Relaxed structures: HfSiO4

Films of HfSiO4 with (110) faces were cut to different thicknesses. Each has the bulk's composition, and bare surfaces. The in-plane lattice was held at the bulk's, and all atoms relaxed.

The (110) surface of HfSiO4 (I41/amd), 4.7 Å film, relaxed in PBE (VASP):
12
Lattice="5.5621 0 0 -2.3197 5.0553 0 0 0 17.0704" pbc="T T F"
O 4.206 1.08 6.407
O -0.964 3.975 6.407
Si -1.16 2.528 7.173
Hf 2.781 0 7.483
O 3.024 2.201 8.135
O 0.218 2.854 8.135
O 1.378 0.327 8.935
O 1.865 4.729 8.935
Hf 1.621 2.528 9.588
Si 0 0 9.897
O 0.196 1.448 10.663
O 3.046 3.608 10.663

The (110) surface of HfSiO4 (I41/amd), 7.0 Å film, relaxed in PBE (VASP):
18
Lattice="5.5621 0 0 -2.3197 5.0553 0 0 0 19.4114" pbc="T T F"
O 4.191 1.085 6.42
O -0.949 3.97 6.42
Si -1.16 2.528 7.214
Hf 2.781 0 7.471
O 3.047 2.209 8.185
O 0.195 2.846 8.185
O 1.328 0.438 8.854
O 1.915 4.617 8.854
Si 0 0 9.706
Hf 1.621 2.528 9.706
O -0.155 1.39 10.557
O 3.398 3.666 10.557
O 2.506 1.364 11.226
O 0.737 3.691 11.226
Hf -1.16 2.528 11.941
Si 2.781 0 12.198
O 4.004 0.794 12.992
O -0.762 4.262 12.992

The (110) surface of HfSiO4 (I41/amd), 9.4 Å film, relaxed in PBE (VASP):
24
Lattice="5.5621 0 0 -2.3197 5.0553 0 0 0 21.7523" pbc="T T F"
O 4.193 1.082 6.421
O -0.95 3.974 6.421
Si -1.16 2.528 7.209
Hf 2.781 0 7.474
O 3.043 2.214 8.175
O 0.2 2.842 8.175
O 1.332 0.44 8.865
O 1.911 4.616 8.865
Si 0 0 9.728
Hf 1.621 2.528 9.69
O -0.134 1.377 10.591
O 3.376 3.678 10.591
O 2.647 1.377 11.161
O 0.595 3.678 11.161
Si 2.781 0 12.024
Hf -1.16 2.528 12.062
O 4.113 0.44 12.887
O -0.87 4.616 12.887
O 0.262 2.214 13.578
O 2.981 2.842 13.578
Hf 0 0 14.279
Si 1.621 2.528 14.544
O 1.412 1.082 15.331
O 1.831 3.974 15.331
